Relaxed structures: GaN

Films of GaN with (10-10) faces were cut to different thicknesses. Each has the bulk's composition, and bare surfaces. The in-plane lattice was held at the bulk's, and all atoms relaxed.

The (10-10) surface of GaN (P63mc), 5.5 Å film, relaxed in vdW-DF-cx (SIESTA):
8
Lattice="3.2074 0 0 0 5.2337 0 0 0 16.6767" pbc="T T F"
N 1.604 4.544 6.473
Ga 1.604 2.735 6.805
Ga 0 5.204 7.222
N 0 1.909 7.4
N 0 4.526 9.276
Ga 0 2.587 9.455
Ga 1.604 0.119 9.871
N 1.604 1.928 10.204

The (10-10) surface of GaN (P63mc), 8.3 Å film, relaxed in vdW-DF-cx (SIESTA):
12
Lattice="3.2074 0 0 0 5.2337 0 0 0 19.4342" pbc="T T F"
N 1.604 4.568 6.466
Ga 1.604 2.757 6.754
Ga 0 5.187 7.288
N 0 1.917 7.389
N 0 4.562 9.245
Ga 0 2.599 9.319
Ga 1.604 5.215 10.115
N 1.604 1.945 10.189
N 1.604 4.534 12.046
Ga 1.604 2.57 12.146
Ga 0 0.14 12.681
N 0 1.951 12.968

The (10-10) surface of GaN (P63mc), 11.0 Å film, relaxed in vdW-DF-cx (SIESTA):
16
Lattice="3.2074 0 0 0 5.2337 0 0 0 22.1918" pbc="T T F"
N 1.604 4.575 6.457
Ga 1.604 2.764 6.735
Ga 0 5.188 7.291
N 0 1.923 7.378
N 0 4.572 9.237
Ga 0 2.614 9.291
Ga 1.604 5.204 10.143
N 1.604 1.944 10.172
Ga 1.604 2.587 12.049
N 1.604 4.561 12.019
Ga 0 5.23 12.901
N 0 1.955 12.954
N 0 4.54 14.814
Ga 0 2.571 14.901
Ga 1.604 0.148 15.457
N 1.604 1.959 15.735
